Relaxed structures: CsMgTlCl6

In CsMgTlCl6, one Cl atom in 18 was replaced by S or Se. All runs used one cell of 27 atoms, in which the atoms and the lattice relaxed.

CsMgTlCl6 (P312), relaxed in r2SCAN+D3(BJ)-ATM:
{"group": "P312", "cell": {"a": 6.612, "c": 7.801}, "sites": [["Cl", "6l", 0.3754, 0.0112, 0.3119], ["Cs", "1a", 0, 0, 0], ["Mg", "1f", "2/3", "1/3", 0.5], ["Tl", "1d", "1/3", "2/3", 0.5]]}

CsMgTlCl6 (P312), relaxed in HISS:
{"group": "P312", "cell": {"a": 6.637, "c": 7.796}, "sites": [["Cl", "6l", 0.3779, 0.0077, 0.3138], ["Cs", "1a", 0, 0, 0], ["Mg", "1f", "2/3", "1/3", 0.5], ["Tl", "1d", "1/3", "2/3", 0.5]]}

S substituting for Cl in CsMgTlCl6 (P312), 1 in 18, spin-polarized, relaxed in HSE06:
27
Lattice="6.7241 0.0891 7.9134 -3.2748 5.8073 7.9055 -3.354 -5.766 7.8398" pbc="T T T"
Cl -2.065 -3.622 5.381
Cl -2.132 3.591 5.356
Cl 4.178 0.129 5.551
Cs -0.002 0.006 7.884
Cl 2.582 0.117 10.325
Cl 2.25 3.668 10.273
Cl 2.057 -3.608 10.422
Cl -1.137 -2.114 10.432
Cl -4.149 0.084 10.372
Cl -1.241 2.096 10.397
Mg 3.43 2.039 11.742
Tl -3.314 -1.89 11.814
Tl 3.391 -1.825 11.829
Mg -3.257 1.951 11.845
Tl 0.051 3.955 11.795
Mg 0.072 -3.756 11.965
Cl 1.346 2.277 13.2
Cl -2.051 -3.624 13.288
Cl 1.262 -2.049 13.325
Cl -2.512 0.064 13.345
Cl 4.205 0.179 13.276
Cl -2.098 3.615 13.312
Cs 3.387 5.85 15.734
Cs 0.122 0.182 15.753
Cl 2.187 -3.562 18.225
S -4.118 0.147 18.271
Cl 2.247 3.694 18.271

S substituting for Cl in CsMgTlCl6 (P312), 1 in 18, spin-polarized, relaxed in PBEsol:
27
Lattice="6.6356 0.0742 7.7903 -3.2623 5.7415 7.7983 -3.3229 -5.698 7.7389" pbc="T T T"
Cl -2.046 -3.614 5.324
Cl -2.151 3.562 5.303
Cl 4.139 0.115 5.54
Cs -0.037 -0.005 7.779
Cl 2.495 0.107 10.145
Cl 2.219 3.628 10.084
Cl -4.146 0.095 10.198
Cl -1.258 2.079 10.212
Cl 1.994 -3.631 10.26
Cl -1.117 -2.075 10.288
Mg 3.353 2.001 11.565
Tl 0.025 3.937 11.626
Tl -3.304 -1.873 11.651
Tl 3.329 -1.82 11.656
Mg -3.246 1.93 11.674
Mg 0.046 -3.727 11.837
Cl 1.297 2.211 13.018
Cl -2.065 -3.627 13.134
Cl 4.156 0.177 13.101
Cl -2.124 3.594 13.143
Cl 1.216 -2.019 13.177
Cl -2.493 0.075 13.187
Cs 0.076 0.188 15.528
Cs 3.376 5.762 15.53
Cl 2.129 -3.571 17.941
S -4.018 0.209 17.978
Cl 2.181 3.639 17.967

S substituting for Cl in CsMgTlCl6 (P312), 1 in 18, spin-polarized, relaxed in r2SCAN:
27
Lattice="6.6808 0.0792 7.9631 -3.2407 5.7696 7.9374 -3.3134 -5.737 7.8799" pbc="T T T"
Cl -2.052 -3.642 5.403
Cl -2.147 3.593 5.369
Cl 4.179 0.118 5.582
Cs 0.005 -0.007 7.925
Cl 2.27 3.663 10.321
Cl -4.13 0.088 10.419
Cl 2.547 0.111 10.379
Cl -1.203 2.048 10.448
Cl 2.063 -3.635 10.487
Cl -1.074 -2.071 10.506
Mg 3.412 2.012 11.804
Tl 0.065 3.936 11.843
Tl -3.272 -1.882 11.873
Tl 3.379 -1.827 11.9
Mg -3.215 1.93 11.901
Mg 0.086 -3.747 12.033
Cl 4.221 0.176 13.346
Cl 1.34 2.213 13.252
Cl -2.032 -3.65 13.351
Cl 1.245 -2.035 13.407
Cl -2.448 0.067 13.415
Cl -2.092 3.608 13.37
Cs 0.148 0.194 15.83
Cs 3.387 5.796 15.825
Cl 2.211 -3.593 18.328
S -4.088 0.163 18.36
Cl 2.28 3.675 18.368

S substituting for Cl in CsMgTlCl6 (P312), 1 in 18, spin-polarized, relaxed in r2SCAN+D3(BJ)-ATM:
27
Lattice="6.6411 0.0824 7.9039 -3.2193 5.7404 7.8791 -3.2942 -5.7054 7.8191" pbc="T T T"
Cl -2.142 3.579 5.343
Cl -2.045 -3.627 5.382
Cl 4.167 0.117 5.535
Cs 0.004 -0.005 7.864
Cl 2.262 3.654 10.226
Cl -4.12 0.094 10.344
Cl 2.528 0.116 10.286
Cl 2.057 -3.617 10.391
Cl -1.062 -2.043 10.417
Cl -1.193 2.025 10.366
Mg 3.39 2.006 11.713
Tl 0.063 3.922 11.746
Tl -3.254 -1.87 11.789
Tl 3.358 -1.812 11.812
Mg -3.194 1.919 11.825
Mg 0.085 -3.725 11.93
Cl 1.329 2.196 13.156
Cl -2.023 -3.646 13.253
Cl 1.228 -2.018 13.313
Cl -2.425 0.065 13.339
Cl 4.202 0.182 13.259
Cl -2.077 3.596 13.288
Cs 0.158 0.205 15.709
Cs 3.365 5.767 15.714
Cl 2.203 -3.574 18.18
S -4.068 0.173 18.197
Cl 2.282 3.669 18.232

S substituting for Cl in CsMgTlCl6 (P312), 1 in 18, spin-polarized, relaxed in HISS:
27
Lattice="6.6794 0.0995 7.8724 -3.2452 5.7687 7.866 -3.3352 -5.7254 7.7941" pbc="T T T"
Cl -2.112 3.576 5.329
Cl -2.068 -3.6 5.351
Cl 4.167 0.133 5.501
Cs 0.004 0.012 7.842
Cl 2.24 3.662 10.219
Cl -4.132 0.079 10.327
Cl 2.559 0.122 10.275
Cl 2.06 -3.565 10.36
Cl -1.135 -2.085 10.371
Cl -1.218 2.067 10.353
Mg 3.414 2.037 11.68
Tl 0.051 3.929 11.73
Tl -3.292 -1.874 11.752
Tl 3.368 -1.8 11.768
Mg -3.231 1.937 11.793
Mg 0.074 -3.721 11.886
Cl 1.329 2.275 13.127
Cl -2.045 -3.601 13.206
Cl 1.25 -2.01 13.241
Cl 4.184 0.183 13.206
Cl -2.078 3.602 13.247
Cl -2.484 0.055 13.278
Cs 0.129 0.19 15.67
Cs 3.362 5.821 15.657
Cl 2.186 -3.528 18.131
S -4.104 0.13 18.169
Cl 2.243 3.696 18.189

Se substituting for Cl in CsMgTlCl6 (P312), 1 in 18, spin-polarized, relaxed in HSE06:
27
Lattice="6.7953 0.1265 7.9875 -3.1861 5.8485 7.9002 -3.3022 -5.7959 7.8096" pbc="T T T"
Cl -2.053 -3.632 5.385
Cl -2.11 3.606 5.353
Cl 4.158 0.163 5.555
Cs 6.562 0.071 7.838
Cs 0.112 0.005 7.885
Cl 2.408 3.685 10.279
Cl -4.066 0.092 10.388
Cl 2.739 0.15 10.361
Cl -1.117 2.036 10.433
Cl 2.18 -3.557 10.469
Cl -1.019 -2.07 10.464
Tl -3.22 -1.871 11.824
Mg 3.567 2.085 11.784
Tl 0.149 3.966 11.766
Tl 3.515 -1.785 11.893
Mg -3.141 1.952 11.867
Mg 0.185 -3.704 11.996
Cl 1.458 2.343 13.213
Cl -1.956 -3.595 13.299
Cl 4.308 0.224 13.345
Cl -1.985 3.614 13.328
Cl 1.369 -2.018 13.375
Cl -2.434 0.069 13.382
Cs 0.279 0.242 15.784
Se -3.991 0.181 18.137
Cl 2.412 -3.549 18.296
Cl 2.476 3.753 18.354

Se substituting for Cl in CsMgTlCl6 (P312), 1 in 18, spin-polarized, relaxed in PBEsol:
27
Lattice="6.7034 0.1117 7.8728 -3.1613 5.7855 7.7925 -3.2604 -5.7334 7.7094" pbc="T T T"
Cl -2.022 -3.627 5.327
Cl -2.121 3.579 5.29
Cl 4.107 0.131 5.543
Cs 0.088 -0.009 7.776
Cl 2.376 3.655 10.102
Cl -4.044 0.106 10.209
Cl 2.659 0.139 10.186
Cl -1.111 2.02 10.249
Cl 2.126 -3.585 10.317
Cl -0.978 -2.02 10.328
Mg 3.495 2.042 11.614
Tl 0.136 3.951 11.599
Tl -3.192 -1.852 11.658
Tl 3.459 -1.783 11.726
Mg -3.111 1.929 11.694
Mg 0.166 -3.684 11.87
Cl 1.423 2.273 13.038
Cl -1.956 -3.593 13.153
Cl 1.337 -2.006 13.241
Cl -2.398 0.078 13.225
Cl 4.269 0.218 13.176
Cl -1.99 3.585 13.164
Cs 3.367 5.834 15.529
Cs 0.243 0.249 15.558
Se -3.936 0.255 17.88
Cl 2.377 -3.562 18.02
Cl 2.434 3.706 18.063

Se substituting for Cl in CsMgTlCl6 (P312), 1 in 18, spin-polarized, relaxed in r2SCAN:
27
Lattice="6.7529 0.1104 8.0436 -3.1412 5.8158 7.9231 -3.2433 -5.7715 7.8431" pbc="T T T"
Cl -2.03 -3.655 5.406
Cl -2.119 3.61 5.37
Cl 4.155 0.14 5.572
Cs 0.136 -0.012 7.921
Cs 6.502 0.058 7.907
Cl 2.445 3.677 10.331
Cl -4.027 0.097 10.43
Cl 2.725 0.138 10.414
Cl 2.2 -3.59 10.525
Cl -0.937 -2.023 10.534
Cl -1.059 1.988 10.476
Tl 0.179 3.954 11.796
Tl -3.157 -1.861 11.881
Mg -3.078 1.93 11.915
Mg 3.557 2.052 11.857
Mg 0.208 -3.707 12.047
Tl 3.516 -1.795 11.965
Cl 1.46 2.277 13.26
Cl -1.916 -3.62 13.358
Cl -2.348 0.073 13.448
Cl 4.33 0.212 13.424
Cl -1.957 3.61 13.373
Cl 1.365 -2.023 13.452
Cs 0.329 0.247 15.851
Se -3.941 0.198 18.199
Cl 2.466 -3.587 18.406
Cl 2.537 3.732 18.451

Se substituting for Cl in CsMgTlCl6 (P312), 1 in 18, spin-polarized, relaxed in r2SCAN+D3(BJ)-ATM:
27
Lattice="6.714 0.1155 7.9816 -3.1109 5.7908 7.8557 -3.2172 -5.7439 7.7723" pbc="T T T"
Cl -2.111 3.596 5.347
Cl -2.021 -3.641 5.385
Cl 4.146 0.136 5.508
Cs 0.141 -0.01 7.852
Cs 6.437 0.063 7.855
Cl 2.445 3.669 10.223
Cl -4.009 0.105 10.35
Cl 2.719 0.146 10.31
Cl 2.204 -3.566 10.412
Cl -0.92 -1.994 10.433
Cl -1.038 1.963 10.387
Tl 0.183 3.945 11.678
Tl -3.128 -1.846 11.792
Mg -3.045 1.919 11.835
Mg 3.541 2.049 11.76
Mg 0.214 -3.689 11.921
Tl 3.502 -1.78 11.87
Cl 1.454 2.266 13.15
Cl -1.893 -3.617 13.247
Cl 1.352 -2.011 13.343
Cl 4.314 0.218 13.333
Cl -1.93 3.601 13.279
Cl -2.314 0.072 13.369
Cs 0.363 0.259 15.715
Se -3.906 0.209 18
Cl 2.473 -3.564 18.247
Cl 2.556 3.729 18.305

Se substituting for Cl in CsMgTlCl6 (P312), 1 in 18, spin-polarized, relaxed in HISS:
27
Lattice="6.7526 0.1371 7.945 -3.155 5.8097 7.8571 -3.284 -5.758 7.7619" pbc="T T T"
Cl -2.089 3.591 5.322
Cl -2.057 -3.611 5.353
Cl 4.147 0.166 5.512
Cs 0.115 0.009 7.841
Cs 6.516 0.082 7.802
Cl 2.399 3.679 10.219
Cl -4.044 0.084 10.336
Cl 2.72 0.154 10.305
Cl 2.183 -3.518 10.408
Cl -1.015 -2.045 10.402
Cl -1.092 2.008 10.385
Mg 3.553 2.084 11.715
Tl 0.15 3.941 11.699
Tl -3.197 -1.859 11.758
Tl 3.494 -1.76 11.827
Mg -3.115 1.937 11.809
Mg 0.189 -3.67 11.921
Cl 1.443 2.341 13.134
Cl -1.95 -3.576 13.214
Cl 1.36 -1.978 13.29
Cl -2.407 0.058 13.31
Cl 4.291 0.228 13.269
Cl -1.965 3.598 13.259
Cs 0.285 0.252 15.697
Se -3.972 0.162 18.03
Cl 2.413 -3.516 18.195
Cl 2.474 3.752 18.262
